Relaxed structures: BaHfS3

In BaHfS3, every S atom was replaced by Se or Te. Each began in the structure of BaHfS3, and the atoms and the lattice relaxed within its symmetry.

BaHfS3 (R-3c), relaxed in PBEsol (our DFT code):
{"group": "R-3c", "cell": {"a": 7.032, "c": 16.758}, "sites": [["Ba", "6a", 0, 0, 0.25], ["Hf", "6b", 0, 0, 0], ["S", "18e", 0, 0.4428, 0.25]]}

BaHfS3 (R-3c), relaxed in SCAN+rVV10 (VASP):
{"group": "R-3c", "cell": {"a": 7.046, "c": 16.879}, "sites": [["Ba", "6a", 0, 0, 0.25], ["Hf", "6b", 0, 0, 0], ["S", "18e", 0, 0.4478, 0.25]]}

BaHfSe3 (R-3c), unstable to distortion according to a learned potential, relaxed in PBEsol (our DFT code):
{"group": "R-3c", "cell": {"a": 7.371, "c": 17.368}, "sites": [["Ba", "6a", 0, 0, 0.25], ["Hf", "6b", 0, 0, 0], ["Se", "18e", 0, 0.435, 0.25]]}

BaHfSe3 (R-3c), unstable to distortion according to a learned potential, relaxed in r2SCAN (our DFT code):
{"group": "R-3c", "cell": {"a": 7.433, "c": 17.644}, "sites": [["Ba", "6a", 0, 0, 0.25], ["Hf", "6b", 0, 0, 0], ["Se", "18e", 0, 0.4377, 0.25]]}

BaHfSe3 (R-3c), unstable to distortion according to a learned potential, relaxed in SCAN+rVV10 (VASP):
{"group": "R-3c", "cell": {"a": 7.385, "c": 17.518}, "sites": [["Ba", "6a", 0, 0, 0.25], ["Hf", "6b", 0, 0, 0], ["Se", "18e", 0, 0.4393, 0.25]]}

BaHfTe3 (R-3c), unstable to distortion according to a learned potential, relaxed in PBEsol (our DFT code):
{"group": "R-3c", "cell": {"a": 7.993, "c": 18.251}, "sites": [["Ba", "6a", 0, 0, 0.25], ["Hf", "6b", 0, 0, 0], ["Te", "18e", 0, 0.4232, 0.25]]}

BaHfTe3 (R-3c), unstable to distortion according to a learned potential, relaxed in r2SCAN (our DFT code):
{"group": "R-3c", "cell": {"a": 8.067, "c": 18.704}, "sites": [["Ba", "6a", 0, 0, 0.25], ["Hf", "6b", 0, 0, 0], ["Te", "18e", 0, 0.4252, 0.25]]}

BaHfTe3 (R-3c), unstable to distortion according to a learned potential, relaxed in SCAN+rVV10 (VASP):
{"group": "R-3c", "cell": {"a": 8.025, "c": 18.485}, "sites": [["Ba", "6a", 0, 0, 0.25], ["Hf", "6b", 0, 0, 0], ["Te", "18e", 0, 0.4256, 0.25]]}

BaHfSe3 (R-3c), held on the lattice of BaHfS3, relaxed in HSE06 (our DFT code):
{"group": "R-3c", "cell": {"a": 7.088, "c": 16.985}, "sites": [["Ba", "6a", 0, 0, 0.25], ["Hf", "6b", 0, 0, 0], ["Se", "18e", 0, 0.4338, 0.25]]}

BaHfSe3 (R-3c), held on the lattice of BaHfS3, relaxed in PBEsol (our DFT code):
{"group": "R-3c", "cell": {"a": 7.032, "c": 16.758}, "sites": [["Ba", "6a", 0, 0, 0.25], ["Hf", "6b", 0, 0, 0], ["Se", "18e", 0, 0.4325, 0.25]]}

BaHfSe3 (R-3c), held on the lattice of BaHfS3, relaxed in r2SCAN (our DFT code):
{"group": "R-3c", "cell": {"a": 7.092, "c": 17.007}, "sites": [["Ba", "6a", 0, 0, 0.25], ["Hf", "6b", 0, 0, 0], ["Se", "18e", 0, 0.4352, 0.25]]}

BaHfSe3 (R-3c), held on the lattice of BaHfS3, relaxed in SCAN+rVV10 (VASP):
{"group": "R-3c", "cell": {"a": 7.046, "c": 16.88}, "sites": [["Ba", "6a", 0, 0, 0.25], ["Hf", "6b", 0, 0, 0], ["Se", "18e", 0, 0.4364, 0.25]]}
